Computed properties of Nb3Co4Zn (R-3m)

This crystal was modelled from Ti3Co4Zn (R-3m) by replacing Ti by Cr, then replacing Cr by Nb.

How was it computed?
Structure relaxed by r2SCAN in a DFT program. Relaxed separately: the hybrid HSE06, PBEsol and the machine-learned potential MACE-MPA-0.

Computing times, on virtual CPUs of a shared AMD EPYC server
Method | k-points | One run
r2SCAN | 11×11×11 | 1.9 min on 2 CPUs
PBEsol | 11×11×11 | 2.2 min on 1 CPU
r2SCAN+rVV10 | 11×11×11 | 65 s on 2 CPUs
HSE06 | 9×9×9 | 58 s on 16 CPUs
MACE-MPA-0 | n/a | under 1 s on 1 CPU
PBEsol+DMFT (w2dynamics) | 10×10×10 | not given
One run is the wall time to compute the 8-atom cell from scratch, at fixed geometry with those k-points, plus any analysis of its bands, orbitals and charges, which differs between methods. DMFT's k-points and times are for primitive cells, which can have fewer atoms, and one run covers its bands and all the iterations of its loop.

r2SCAN tends to overstate a metal's moments. HSE06 tends to make a metal's bands too wide and its moments too large, so a GGA is often nearer to measurement. The density of states is a broadened average over interpolated bands, and can be 20% or more from the value at the Fermi level itself. The spins were started parallel, and another order may lie lower.

Where are the atoms?
data_Nb3Co4Zn
_symmetry_space_group_name_H-M 'R-3m'
_symmetry_Int_Tables_number 166
_cell_length_a 4.262
_cell_length_b 4.262
_cell_length_c 21.054
_cell_angle_alpha 90
_cell_angle_beta 90
_cell_angle_gamma 120
loop_
_atom_site_label
_atom_site_fract_x
_atom_site_fract_y
_atom_site_fract_z
Nb1 0 0 0
Nb2 0 0 0.2439
Co1 0 0 0.1218
Co2 0 0 0.3732
Zn1 0 0 0.5

What does the calculation predict?
Property | r2SCAN | HSE06 | PBEsol | MACE-MPA-0
Formation energy (eV/atom) | −0.148 | −0.240 | −0.111 | −0.096
Spin moment per atom (μB) | 0.63 | 0.67 | 0.22 | n/a
Volume per atom (Å³) | 13.80 | 14.15 | 13.37 | 13.96
Bulk modulus (GPa) | n/a | n/a | 204 | 185
Density of states at E_F (states/eV per atom) | 0.46 | 0.44 | 0.83 | n/a
Shear modulus (GPa) | n/a | n/a | 38 | 23
Debye temperature from elasticity (K) | n/a | n/a | 293 | 229

It has no band gap in r2SCAN, and the states at the Fermi level are mainly Nb d and Co d. It has none in HSE06 either. Dynamical mean-field theory (PBEsol+DMFT in w2dynamics; U = 7.3 eV and J = 0.88 eV on Co d; U = 3 eV and J = 0.48 eV on Nb d) describes the paramagnet at 600 K. Such results depend on U and J. The paramagnet is a metal whose quasiparticles are damped, so its mass enhancement is rough. It has a mass enhancement of 2.3 and unscreened d moments of up to 0.9 μB.

What is known of its stability?
At 0 K, r2SCAN finds no imaginary vibration at the zone centre.